Monoclinic MnCo4Pt from first principles

This crystal was derived from MnCo4Pd (P2/m; itself made from Co2Pd by substitution) by replacing Pd by Pt.

Method
Structure relaxed by r2SCAN in the program VASP. Relaxed separately: PBEsol (VASP) and the machine-learned potential SevenNet-0.

Computing times, on virtual CPUs of a shared Intel Xeon server
Method | k-points | One run
r2SCAN (VASP) | 9×16×7 | not given
r2SCAN (GPAW) | 9×16×7 | 16 min on 8 CPUs
PBEsol (VASP) | 9×16×7 | not given
SevenNet-0 | n/a | under 1 s on 1 CPU
PBEsol+DMFT (w2dynamics) | 14×8×6 | not given
One run is the wall time to compute the 6-atom cell from scratch, at fixed geometry with those k-points, plus any analysis of its bands, orbitals and charges, which differs between methods. DMFT's k-points and times are for primitive cells, which can have fewer atoms, and one run covers its bands and all the iterations of its loop.

r2SCAN tends to overstate a metal's moments. The formation energy's elemental references include antiferromagnetic fcc Mn. The density of states is a broadened average over interpolated bands, and can be 20% or more from the value at the Fermi level itself. Bulk MnCo4Pt was computed with parallel spins. At its relaxed geometry under PBEsol, one antiparallel start ends about 110 meV per magnetic atom higher, and no other order was tried. That test may not hold for r2SCAN, which finds much larger moments. The k-mesh alone can make changes of about 3% in the density of states, so its trend here is hardly resolved.

Structure
The crystal is monoclinic (P2/m). Its primitive cell in extended XYZ format, in Å:
6
Lattice="4.3942 0 -0.0993 0 2.6682 0 -0.1391 0 6.2952" pbc="T T T"
Mn 0 0 0
Co 1.414 0 4.076
Co 0.682 1.334 2.179
Co 3.574 1.334 4.017
Co 2.841 0 2.12
Pt 2.197 1.334 -0.05

Stability
At 0 K, SevenNet-0 finds it unstable, with imaginary vibration in a supercell of 48 atoms (down to 29i cm⁻¹).

Properties
Property | r2SCAN | PBEsol | SevenNet-0
Formation energy (eV/atom) | −0.110 | 0.017 | −0.043
Spin moment per atom (μB) | 1.92 | 1.66 | n/a
Volume per atom (Å³) | 12.30 | 11.67 | 11.75
Bulk modulus (GPa) | n/a | n/a | 169
Density of states at E_F (states/eV per atom) | 0.64 | 0.96 | n/a

It has no band gap in r2SCAN, and the states at the Fermi level are mainly Co d. Dynamical mean-field theory (PBEsol+DMFT in w2dynamics; U = 7.3 eV and J = 0.88 eV on Co d; U = 6 eV and J = 0.76 eV on Mn d) describes the paramagnet at 600 K. Such results depend on U and J. The paramagnet is a metal whose carriers scatter off the localised d electrons of Mn, so no mass enhancement is given. It has unscreened d moments of up to 3.5 μB.